Relaxed structures: HfFeNi6

A uniaxial stress strained HfFeNi6 along [001]. Positive strain is tensile. The atoms and the rest of the lattice relaxed, so that the only stress is the imposed one.

HfFeNi6 (P4/mmm), spin-polarized, relaxed in PBEsol (Quantum ESPRESSO):
{"group": "P4/mmm", "cell": {"a": 5.099, "c": 3.553}, "sites": [["Fe", "1c", 0.5, 0.5, 0], ["Hf", "1a", 0, 0, 0], ["Ni", "2f", 0, 0.5, 0], ["Ni", "4k", 0.261, 0.261, 0.5]]}

HfFeNi6 (P4/mmm), -1% uniaxial strain along [001], spin-polarized, relaxed in PBEsol (Quantum ESPRESSO):
{"group": "P4/mmm", "cell": {"a": 5.118, "c": 3.517}, "sites": [["Fe", "1c", 0.5, 0.5, 0], ["Hf", "1a", 0, 0, 0], ["Ni", "2f", 0, 0.5, 0], ["Ni", "4k", 0.2614, 0.2614, 0.5]]}

HfFeNi6 (P4/mmm), +1% uniaxial strain along [001], spin-polarized, relaxed in PBEsol (Quantum ESPRESSO):
{"group": "P4/mmm", "cell": {"a": 5.08, "c": 3.588}, "sites": [["Fe", "1c", 0.5, 0.5, 0], ["Hf", "1a", 0, 0, 0], ["Ni", "2f", 0, 0.5, 0], ["Ni", "4k", 0.2607, 0.2607, 0.5]]}

HfFeNi6 (P4/mmm), +2% uniaxial strain along [001], spin-polarized, relaxed in PBEsol (Quantum ESPRESSO):
{"group": "P4/mmm", "cell": {"a": 5.062, "c": 3.624}, "sites": [["Fe", "1c", 0.5, 0.5, 0], ["Hf", "1a", 0, 0, 0], ["Ni", "2f", 0, 0.5, 0], ["Ni", "4k", 0.2603, 0.2603, 0.5]]}

HfFeNi6 (P4/mmm), +2% uniaxial strain along [001], other dimensions held, spin-polarized, relaxed in PBEsol (Quantum ESPRESSO):
{"group": "P4/mmm", "cell": {"a": 5.099, "c": 3.624}, "sites": [["Fe", "1c", 0.5, 0.5, 0], ["Hf", "1a", 0, 0, 0], ["Ni", "2f", 0, 0.5, 0], ["Ni", "4k", 0.2606, 0.2606, 0.5]]}
